Relaxed structures: InGaN2

In InGaN2, a fraction x of the Ga atoms was replaced by Al. Every composition used one cell of 8 atoms with 2 of these sites, and the atoms and the lattice relaxed.

InGaN2 (Pmc21), relaxed in LDA (VASP):
{"group": "Pmc2_1", "cell": {"a": 3.31, "b": 5.795, "c": 5.408}, "sites": [["Ga", "2b", 0.5, 0.1608, 0.9983], ["In", "2a", 0, 0.3267, 0.4987], ["N", "2a", 0, 0.3162, 0.1012], ["N", "2b", 0.5, 0.143, 0.6419]]}

In2AlGaN4 (Pm), relaxed in LDA (VASP):
{"group": "Pm", "cell": {"a": 5.375, "b": 3.29, "c": 5.757, "beta": 90.05}, "sites": [["Al", "1b", 0.4989, 0.5, 0.1623], ["Ga", "1b", 0.9979, 0.5, 0.8401], ["In", "1a", 0.4995, 0, 0.6734], ["In", "1a", 0.9981, 0, 0.3242], ["N", "1a", 0.0995, 0, 0.6827], ["N", "1a", 0.5966, 0, 0.3104], ["N", "1b", 0.1498, 0.5, 0.1428], ["N", "1b", 0.6397, 0.5, 0.8641]]}

InAlN2 (Pmc21), relaxed in LDA (VASP):
{"group": "Pmc2_1", "cell": {"a": 3.271, "b": 5.716, "c": 5.339}, "sites": [["Al", "2b", 0.5, 0.1614, 0.9985], ["In", "2a", 0, 0.3241, 0.499], ["N", "2a", 0, 0.3114, 0.0947], ["N", "2b", 0.5, 0.1355, 0.6478]]}
